Relaxed structures: Sc2Se3

Sheets with different numbers of (0001) layers were taken from layered Sc2Se3, stacked as in the bulk. Each sheet stands free in vacuum, and its atoms and in-plane lattice relaxed.

Sc2Se3 (R-3m), relaxed in HSE06+D3 (VASP):
{"group": "R-3m", "cell": {"a": 3.856, "c": 28.566}, "sites": [["Sc", "6c", 0, 0, 0.3956], ["Se", "3a", 0, 0, 0], ["Se", "6c", 0, 0, 0.2244]]}

A sheet of Sc2Se3 (R-3m), 1 layer, relaxed in HSE06+D3 (VASP):
5
Lattice="3.8596 0 0 -1.9298 3.3425 0 0 0 19.3101" pbc="T T F"
Se 1.93 1.114 6.54
Sc 0 2.228 7.872
Se 0 0 9.655
Sc 1.93 1.114 11.438
Se 0 2.228 12.77

A sheet of Sc2Se3 (R-3m), 1 layer, relaxed in rVV10 (our DFT code):
5
Lattice="3.896 0 0 -1.948 3.374 0 0 0 19.3101" pbc="T T F"
Se 1.948 1.125 6.501
Sc 0 2.249 7.853
Se 0 0 9.655
Sc 1.948 1.125 11.457
Se 0 2.249 12.809

A sheet of Sc2Se3 (R-3m), 1 layer, relaxed in r2SCAN+D3(BJ) (our DFT code):
5
Lattice="3.8558 0 0 -1.9279 3.3392 0 0 0 19.3101" pbc="T T F"
Se 1.928 1.113 6.545
Sc 0 2.226 7.88
Se 0 0 9.655
Sc 1.928 1.113 11.43
Se 0 2.226 12.765

A sheet of Sc2Se3 (R-3m), 2 layers, relaxed in HSE06+D3 (VASP):
10
Lattice="3.8577 0 0 -1.9288 3.3408 0 0 0 28.7061" pbc="T T F"
Se 1.929 1.114 6.465
Sc 0 2.227 7.799
Se 0 0 9.581
Sc 1.929 1.114 11.362
Se 0 2.227 12.693
Se 0 0 16.013
Sc 1.929 1.114 17.345
Se 0 2.227 19.125
Sc 0 0 20.907
Se 1.929 1.114 22.241

A sheet of Sc2Se3 (R-3m), 2 layers, relaxed in rVV10 (our DFT code):
10
Lattice="3.8945 0 0 -1.9473 3.3728 0 0 0 28.7061" pbc="T T F"
Se 1.947 1.124 6.503
Sc 0 2.249 7.856
Se 0 0 9.657
Sc 1.947 1.124 11.455
Se 0 2.249 12.812
Se 0 0 15.894
Sc 1.947 1.124 17.251
Se 0 2.249 19.049
Sc 0 0 20.85
Se 1.947 1.124 22.203

A sheet of Sc2Se3 (R-3m), 2 layers, relaxed in r2SCAN+D3(BJ) (our DFT code):
10
Lattice="3.853 0 0 -1.9265 3.3368 0 0 0 28.7061" pbc="T T F"
Se 1.927 1.112 6.564
Sc 0 2.225 7.9
Se 0 0 9.675
Sc 1.927 1.112 11.446
Se 0 2.225 12.782
Se 0 0 15.924
Sc 1.927 1.112 17.26
Se 0 2.225 19.031
Sc 0 0 20.806
Se 1.927 1.112 22.142

A sheet of Sc2Se3 (R-3m), 3 layers, relaxed in HSE06+D3 (VASP):
15
Lattice="3.8572 0 0 -1.9286 3.3404 0 0 0 38.1021" pbc="T T F"
Se 1.929 1.113 6.388
Sc 0 2.227 7.722
Se 0 0 9.504
Sc 1.929 1.113 11.285
Se 0 2.227 12.616
Se 0 0 15.94
Sc 1.929 1.113 17.272
Se 0 2.227 19.051
Sc 0 0 20.83
Se 1.929 1.113 22.162
Se 0 2.227 25.486
Sc 0 0 26.818
Se 1.929 1.113 28.598
Sc 0 2.227 30.38
Se 0 0 31.714

A sheet of Sc2Se3 (R-3m), 3 layers, relaxed in rVV10 (our DFT code):
15
Lattice="3.8945 0 0 -1.9472 3.3727 0 0 0 38.1021" pbc="T T F"
Se 1.947 1.124 6.5
Sc 0 2.248 7.853
Se 0 0 9.655
Sc 1.947 1.124 11.453
Se 0 2.248 12.81
Se 0 0 15.897
Sc 1.947 1.124 17.254
Se 0 2.248 19.051
Sc 0 0 20.848
Se 1.947 1.124 22.205
Se 0 2.248 25.292
Sc 0 0 26.649
Se 1.947 1.124 28.447
Sc 0 2.248 30.249
Se 0 0 31.602

A sheet of Sc2Se3 (R-3m), 3 layers, relaxed in r2SCAN+D3(BJ) (our DFT code):
15
Lattice="3.8521 0 0 -1.926 3.336 0 0 0 38.1021" pbc="T T F"
Se 1.926 1.112 6.59
Sc 0 2.224 7.927
Se 0 0 9.701
Sc 1.926 1.112 11.473
Se 0 2.224 12.809
Se 0 0 15.946
Sc 1.926 1.112 17.281
Se 0 2.224 19.051
Sc 0 0 20.821
Se 1.926 1.112 22.157
Se 0 2.224 25.293
Sc 0 0 26.629
Se 1.926 1.112 28.401
Sc 0 2.224 30.176
Se 0 0 31.513
